Tetragonal Ti3NbCoAl5 from first principles

This crystal was modelled from Ti3TaCoAl5 (P4mm; itself made from TiAl by substitution) by replacing Ta by Nb.

The geometry is from r2SCAN (VASP, 450 eV cutoff) under symmetry constraints. Values from the machine-learned potential PET-OMat-S follow a separate relaxation.

Computing times, on virtual CPUs of a shared Intel Xeon server
Method | k-points | One run
r2SCAN (VASP) | 11×11×2 | 2.9 min on 6 CPUs
PET-OMat-S | n/a | under 1 s on 1 CPU
One run is the wall time to compute the 10-atom cell from scratch, at fixed geometry with those k-points, plus any analysis of its bands, orbitals and charges, which differs between methods.

The properties listed below are for a state with no moment on Co. The density of states is a broadened average over interpolated bands, and can be 20% or more from the value at the Fermi level itself.

Property | r2SCAN | PET-OMat-S
Formation energy (eV/atom) | −0.455 | −0.423
Volume per atom (Å³) | 15.19 | 15.45
Bulk modulus (GPa) | n/a | 123
Density of states at E_F (states/eV per atom) | 0.68 | n/a

It has no band gap in r2SCAN, and the states at the Fermi level are mainly Ti d and Co d.

At 0 K, PET-OMat-S finds no imaginary vibration in a supercell of 40 atoms.

The crystal is tetragonal (P4mm). Its primitive cell in fractional coordinates:
a, b, c = 2.811, 2.811, 19.213 Å; α, β, γ = 90°, 90°, 90°
Al 0 0 0.9971
Al 0 0 0.2163
Al 0 0 0.4272
Al 0 0 0.5747
Al 0 0 0.7846
Ti 0.5 0.5 0.3229
Ti 0.5 0.5 0.6791
Ti 0.5 0.5 0.8908
Co 0.5 0.5 0.5011
Nb 0.5 0.5 0.1061